Relaxed structures: Si3CGe2

In Si3CGe2, one Ge atom in 8 (site 1 of 2) was replaced by P or Sb. All runs used one cell of 24 atoms, in which the atoms and the lattice relaxed.

P substituting for Ge (site 1 of 2) in Si3CGe2 (P3m1), 1 in 8, relaxed in PBEsol (Quantum ESPRESSO):
{"group": "P3m1", "cell": {"a": 7.227, "c": 9.005}, "sites": [["C", "1b", "1/3", "2/3", 0.5768], ["C", "3d", 0.3274, 0.1637, 0.5842], ["Ge", "1c", "2/3", "1/3", 0.2712], ["Ge", "3d", 0.1649, 0.3299, 0.2623], ["Ge", "3d", 0.5023, 0.0046, 0.8953], ["P", "1a", 0, 0, 0.8999], ["Si", "1a", 0, 0, 0.6366], ["Si", "1b", "1/3", "2/3", 0.3644], ["Si", "1c", "2/3", "1/3", 0.0082], ["Si", "3d", 0.0024, 0.5012, 0.6329], ["Si", "3d", 0.1654, 0.3308, 0], ["Si", "3d", 0.3304, 0.1652, 0.373]]}

Sb substituting for Ge (site 1 of 2) in Si3CGe2 (P3m1), 1 in 8, relaxed in PBEsol (Quantum ESPRESSO):
{"group": "P3m1", "cell": {"a": 7.336, "c": 9.106}, "sites": [["C", "1b", "1/3", "2/3", 0.5812], ["C", "3d", 0.3442, 0.1721, 0.578], ["Ge", "1c", "2/3", "1/3", 0.2624], ["Ge", "3d", 0.1671, 0.3342, 0.27], ["Ge", "3d", 0.5021, 0.0042, 0.8964], ["Sb", "1a", 0, 0, 0.8958], ["Si", "1a", 0, 0, 0.6119], ["Si", "1b", "1/3", "2/3", 0.3734], ["Si", "1c", "2/3", "1/3", 0.0041], ["Si", "3d", 0.177, 0.354, 0.0099], ["Si", "3d", 0.3365, 0.1683, 0.3688], ["Si", "3d", 0.5031, 0.0062, 0.6338]]}
